Relaxed structures: HfSSe

Sheets with different numbers of (001) layers were taken from layered HfSSe, stacked as in the bulk. Indices refer to the conventional cell of the ordered crystal (Cm). On the hexagonal axes of the simpler crystal in which S and Se aren't told apart, (001) is of the type {0001}. Each sheet stands free in vacuum, and its atoms and in-plane lattice relaxed.

HfSSe (Cm), relaxed in PBE+D3(BJ) (VASP):
{"group": "Cm", "cell": {"a": 18.982, "b": 3.658, "c": 5.962, "beta": 90.18}, "sites": [["Hf", "2a", 0.1694, 0.5, 0.0064], ["Hf", "2a", 0.3321, 0, 0.0048], ["Hf", "2a", 0.4986, 0.5, 0.0017], ["S", "2a", 0.2231, 0, 0.2474], ["S", "2a", 0.2779, 0.5, 0.7619], ["S", "2a", 0.3885, 0.5, 0.2416], ["Se", "2a", 0.0557, 0.5, 0.2689], ["Se", "2a", 0.112, 0, 0.7368], ["Se", "2a", 0.4427, 0, 0.7304]]}

A sheet of HfSSe (Cm), 1 layer, relaxed in PBE+D3(BJ) (VASP):
9
Lattice="9.6964 -0.0006 0 -0.6947 3.6047 0 0 0 16.2099" pbc="T T F"
Se 2.085 0.402 6.524
Se 8.294 1.598 6.508
S 4.857 2.805 6.695
Hf 6.212 1.197 8.135
Hf 2.812 2.411 8.132
Hf 8.979 3.6 8.133
S 6.912 3.201 9.547
S 4.159 0.802 9.561
Se 0.698 2.004 9.729

A sheet of HfSSe (Cm), 2 layers, relaxed in PBE+D3(BJ) (VASP):
18
Lattice="9.6805 -0.0003 0 -0.6934 3.5982 0 0 0 22.1714" pbc="T T F"
Se 2.092 0.403 6.508
Se 8.26 1.592 6.483
S 4.852 2.801 6.698
Hf 6.199 1.195 8.146
Hf 2.808 2.407 8.126
Hf 8.961 3.593 8.096
S 6.912 3.198 9.546
S 4.147 0.799 9.567
Se 0.685 1.998 9.69
Se 2.068 0.399 12.513
Se 8.273 1.594 12.485
S 4.824 2.796 12.648
Hf 6.185 1.192 14.087
Hf 2.794 2.404 14.113
Hf 8.947 3.59 14.115
S 4.147 0.799 15.537
S 6.873 3.191 15.51
Se 0.683 1.998 15.713
